Relaxed structures: TaNbWC3

The Nb and W atoms of TaNbWC3 were arranged in different patterns on the sites that they share. All patterns used one cell of 12 atoms with 4 of these sites, and the atoms and the lattice relaxed.

TaNbWC3 (P-6), relaxed in PBE (Quantum ESPRESSO):
{"group": "P-6", "cell": {"a": 5.277, "c": 2.947}, "sites": [["C", "3j", 0.008, 0.4034, 0], ["Nb", "1f", "2/3", "1/3", 0.5], ["Ta", "1a", 0, 0, 0], ["W", "1d", "1/3", "2/3", 0.5]]}
